Relaxed structures: TaNbSi2P2

In TaNbSi2P2, every Nb atom was replaced by Ti, Mo or Hf. Each began in the structure of TaNbSi2P2, and the atoms and the lattice relaxed within its symmetry.

TaNbSi2P2 (P4mm), relaxed in BEEF-vdW (VASP):
{"group": "P4mm", "cell": {"a": 3.427, "c": 7.762}, "sites": [["Nb", "1b", 0.5, 0.5, 0.4709], ["P", "1a", 0, 0, 0.3418], ["P", "1b", 0.5, 0.5, 0.1286], ["Si", "2c", 0, 0.5, 0.7356], ["Ta", "1a", 0, 0, 0.0003]]}

TaNbSi2P2 (P4mm), relaxed in AM05 (Quantum ESPRESSO):
{"group": "P4mm", "cell": {"a": 3.39, "c": 7.697}, "sites": [["Nb", "1b", 0.5, 0.5, 0.4712], ["P", "1a", 0, 0, 0.3408], ["P", "1b", 0.5, 0.5, 0.1296], ["Si", "2c", 0, 0.5, 0.7356], ["Ta", "1a", 0, 0, 0]]}

TaTiSi2P2 (P4mm), relaxed in BEEF-vdW (VASP):
{"group": "P4mm", "cell": {"a": 3.405, "c": 7.723}, "sites": [["P", "1a", 0, 0, 0.3462], ["P", "1b", 0.5, 0.5, 0.1341], ["Si", "2c", 0, 0.5, 0.7316], ["Ta", "1a", 0, 0, 0.0026], ["Ti", "1b", 0.5, 0.5, 0.4666]]}

TaTiSi2P2 (P4mm), relaxed in AM05 (Quantum ESPRESSO):
{"group": "P4mm", "cell": {"a": 3.369, "c": 7.653}, "sites": [["P", "1a", 0, 0, 0.3446], ["P", "1b", 0.5, 0.5, 0.1358], ["Si", "2c", 0, 0.5, 0.7314], ["Ta", "1a", 0, 0, 0.0022], ["Ti", "1b", 0.5, 0.5, 0.4673]]}

TaTiSi2P2 (P4mm), relaxed in r2SCAN (our DFT code):
{"group": "P4mm", "cell": {"a": 3.402, "c": 7.711}, "sites": [["P", "1a", 0, 0, 0.3457], ["P", "1b", 0.5, 0.5, 0.1332], ["Si", "2c", 0, 0.5, 0.7325], ["Ta", "1a", 0, 0, 0.0024], ["Ti", "1b", 0.5, 0.5, 0.4665]]}

TaMoSi2P2 (P4mm), relaxed in BEEF-vdW (VASP):
{"group": "P4mm", "cell": {"a": 3.41, "c": 7.615}, "sites": [["Mo", "1b", 0.5, 0.5, 0.4735], ["P", "1a", 0, 0, 0.3465], ["P", "1b", 0.5, 0.5, 0.131], ["Si", "2c", 0, 0.5, 0.7316], ["Ta", "1a", 0, 0, 0.9986]]}

TaMoSi2P2 (P4mm), relaxed in AM05 (Quantum ESPRESSO):
{"group": "P4mm", "cell": {"a": 3.371, "c": 7.549}, "sites": [["Mo", "1b", 0.5, 0.5, 0.473], ["P", "1a", 0, 0, 0.3455], ["P", "1b", 0.5, 0.5, 0.1325], ["Si", "2c", 0, 0.5, 0.7316], ["Ta", "1a", 0, 0, 0.9987]]}

TaMoSi2P2 (P4mm), relaxed in r2SCAN (our DFT code):
{"group": "P4mm", "cell": {"a": 3.407, "c": 7.576}, "sites": [["Mo", "1b", 0.5, 0.5, 0.4738], ["P", "1a", 0, 0, 0.347], ["P", "1b", 0.5, 0.5, 0.1304], ["Si", "2c", 0, 0.5, 0.7316], ["Ta", "1a", 0, 0, 0.9984]]}

TaHfSi2P2 (P4mm), relaxed in BEEF-vdW (VASP):
{"group": "P4mm", "cell": {"a": 3.467, "c": 7.945}, "sites": [["Hf", "1b", 0.5, 0.5, 0.4642], ["P", "1a", 0, 0, 0.3371], ["P", "1b", 0.5, 0.5, 0.1253], ["Si", "2c", 0, 0.5, 0.7416], ["Ta", "1a", 0, 0, 0.003]]}

TaHfSi2P2 (P4mm), relaxed in AM05 (Quantum ESPRESSO):
{"group": "P4mm", "cell": {"a": 3.427, "c": 7.879}, "sites": [["Hf", "1b", 0.5, 0.5, 0.4651], ["P", "1a", 0, 0, 0.3346], ["P", "1b", 0.5, 0.5, 0.1269], ["Si", "2c", 0, 0.5, 0.7417], ["Ta", "1a", 0, 0, 0.0027]]}

TaHfSi2P2 (P4mm), relaxed in r2SCAN (our DFT code):
{"group": "P4mm", "cell": {"a": 3.462, "c": 7.924}, "sites": [["Hf", "1b", 0.5, 0.5, 0.4641], ["P", "1a", 0, 0, 0.3373], ["P", "1b", 0.5, 0.5, 0.1247], ["Si", "2c", 0, 0.5, 0.742], ["Ta", "1a", 0, 0, 0.0027]]}

TaHfSi2P2 (P4mm), held on the lattice of TaNbSi2P2, relaxed in PBEsol (our DFT code):
{"group": "P4mm", "cell": {"a": 3.398, "c": 7.703}, "sites": [["Hf", "1b", 0.5, 0.5, 0.4658], ["P", "1a", 0, 0, 0.3367], ["P", "1b", 0.5, 0.5, 0.1265], ["Si", "2c", 0, 0.5, 0.7406], ["Ta", "1a", 0, 0, 0.0027]]}

TaHfSi2P2 (P4mm), held on the lattice of TaNbSi2P2, relaxed in BEEF-vdW (VASP):
{"group": "P4mm", "cell": {"a": 3.427, "c": 7.762}, "sites": [["Hf", "1b", 0.5, 0.5, 0.465], ["P", "1a", 0, 0, 0.3377], ["P", "1b", 0.5, 0.5, 0.1255], ["Si", "2c", 0, 0.5, 0.7409], ["Ta", "1a", 0, 0, 0.0029]]}

TaHfSi2P2 (P4mm), held on the lattice of TaNbSi2P2, relaxed in AM05 (Quantum ESPRESSO):
{"group": "P4mm", "cell": {"a": 3.39, "c": 7.697}, "sites": [["Hf", "1b", 0.5, 0.5, 0.4658], ["P", "1a", 0, 0, 0.3357], ["P", "1b", 0.5, 0.5, 0.1268], ["Si", "2c", 0, 0.5, 0.7409], ["Ta", "1a", 0, 0, 0.0026]]}

TaHfSi2P2 (P4mm), held on the lattice of TaNbSi2P2, relaxed in r2SCAN (our DFT code):
{"group": "P4mm", "cell": {"a": 3.426, "c": 7.735}, "sites": [["Hf", "1b", 0.5, 0.5, 0.465], ["P", "1a", 0, 0, 0.3382], ["P", "1b", 0.5, 0.5, 0.1248], ["Si", "2c", 0, 0.5, 0.741], ["Ta", "1a", 0, 0, 0.0027]]}
